Relaxed structures: Hf3TiO8

In Hf3TiO8, every Ti atom was replaced by V, Ge or W. Each began in the structure of Hf3TiO8, and the atoms and the lattice relaxed within its symmetry.

Hf3TiO8 (P-4m2), unstable to distortion according to a learned potential, relaxed in PBEsol (GPAW):
{"group": "P-4m2", "cell": {"a": 3.526, "c": 10.255}, "sites": [["Hf", "1b", 0.5, 0.5, 0], ["Hf", "2e", 0, 0, 0.2539], ["O", "2g", 0, 0.5, 0.1018], ["O", "2g", 0, 0.5, 0.3536], ["O", "2g", 0, 0.5, 0.59], ["O", "2g", 0, 0.5, 0.8478], ["Ti", "1c", 0.5, 0.5, 0.5]]}

Hf3GeO8 (P-4m2), unstable to distortion according to a learned potential, relaxed in PBEsol (GPAW):
{"group": "P-4m2", "cell": {"a": 3.511, "c": 10.449}, "sites": [["Ge", "1c", 0.5, 0.5, 0.5], ["Hf", "1b", 0.5, 0.5, 0], ["Hf", "2e", 0, 0, 0.2513], ["O", "2g", 0, 0.5, 0.0981], ["O", "2g", 0, 0.5, 0.3466], ["O", "2g", 0, 0.5, 0.5858], ["O", "2g", 0, 0.5, 0.8464]]}
